Relaxed structures: MnV2O6

Biaxial strain was applied to MnV2O6 in the (010) plane. Positive strain is tensile. Indices refer to the conventional cell of the ordered crystal (C2/m). The atoms and the rest of the lattice relaxed, so that the only stress is the imposed one.

MnV2O6 (C2/m), -1% biaxial strain in the (010) plane, spin-polarized, relaxed in PBEsol (VASP):
{"group": "C2/m", "cell": {"a": 9.174, "b": 3.519, "c": 6.493, "beta": 113.72}, "sites": [["Mn", "2c", 0, 0, 0.5], ["O", "4i", 0.0253, 0, 0.214], ["O", "4i", 0.1518, 0.5, 0.6071], ["O", "4i", 0.1924, 0.5, 0.0653], ["V", "4i", 0.186, 0, 0.1443]]}

MnV2O6 (C2/m), -2% biaxial strain in the (010) plane, spin-polarized, relaxed in PBEsol (VASP):
{"group": "C2/m", "cell": {"a": 9.082, "b": 3.542, "c": 6.428, "beta": 113.72}, "sites": [["Mn", "2c", 0, 0, 0.5], ["O", "4i", 0.0224, 0, 0.2118], ["O", "4i", 0.1519, 0.5, 0.6047], ["O", "4i", 0.1929, 0.5, 0.0673], ["V", "4i", 0.1858, 0, 0.1428]]}

MnV2O6 (C2/m), -3% biaxial strain in the (010) plane, spin-polarized, relaxed in PBEsol (VASP):
{"group": "C2/m", "cell": {"a": 8.989, "b": 3.565, "c": 6.362, "beta": 113.72}, "sites": [["Mn", "2c", 0, 0, 0.5], ["O", "4i", 0.0199, 0, 0.2101], ["O", "4i", 0.1518, 0.5, 0.6016], ["O", "4i", 0.1933, 0.5, 0.0693], ["V", "4i", 0.186, 0, 0.1418]]}

MnV2O6 (C2/m), -3% biaxial strain in the (010) plane, other dimensions held, spin-polarized, relaxed in PBEsol (VASP):
{"group": "C2/m", "cell": {"a": 8.989, "b": 3.496, "c": 6.362, "beta": 113.72}, "sites": [["Mn", "2c", 0, 0, 0.5], ["O", "4i", 0.0183, 0, 0.2105], ["O", "4i", 0.1524, 0.5, 0.5993], ["O", "4i", 0.1909, 0.5, 0.0651], ["V", "4i", 0.1846, 0, 0.1437]]}
